MnFePtCo (P4mm)

This crystal was modelled from MnFePtNi (P4mm; itself made from NiMn by substitution) by replacing Ni by Co.

How was it computed?
The geometry is from PBEsol (VASP, 500 eV cutoff) under symmetry constraints. Values from the machine-learned potential MACE-MPA-0 follow a separate relaxation.

Computing times, on virtual CPUs of a shared server
Method | k-points | One run
PBEsol (VASP) | 13×13×4 | 5.5 min on 16 CPUs
MACE-MPA-0 | n/a | under 1 s on 1 CPU
One run is the wall time to compute the 8-atom cell from scratch, at fixed geometry with those k-points, plus any analysis of its bands, orbitals and charges, which differs between methods.

The cell's proportions changed by 39% as it relaxed. The formation energy's elemental references include antiferromagnetic fcc Mn. Bulk MnFePtCo was computed with one antiparallel order, which can lower its symmetry. At its relaxed geometry under PBEsol, the parallel order ends about 20 meV per magnetic atom higher, and no other order was tried.

Where are the atoms?
data_MnFePtCo
_symmetry_space_group_name_H-M 'P4mm'
_symmetry_Int_Tables_number 99
_cell_length_a 2.736
_cell_length_b 2.736
_cell_length_c 6.622
_cell_angle_alpha 90
_cell_angle_beta 90
_cell_angle_gamma 90
loop_
_atom_site_label
_atom_site_fract_x
_atom_site_fract_y
_atom_site_fract_z
Mn1 0 0 0.0248
Fe1 0 0 0.4721
Co1 0.5 0.5 0.2576
Pt1 0.5 0.5 0.7455

What does the calculation predict?
Property | Method and value
Formation energy (eV/atom) | MACE-MPA-0 gives −0.122
Volume per atom (Å³) | MACE-MPA-0 gives 13.25
Bulk modulus (GPa) | MACE-MPA-0 gives 183

What is known of its stability?
At 0 K, MACE-MPA-0 finds no imaginary vibration in a supercell of 32 atoms.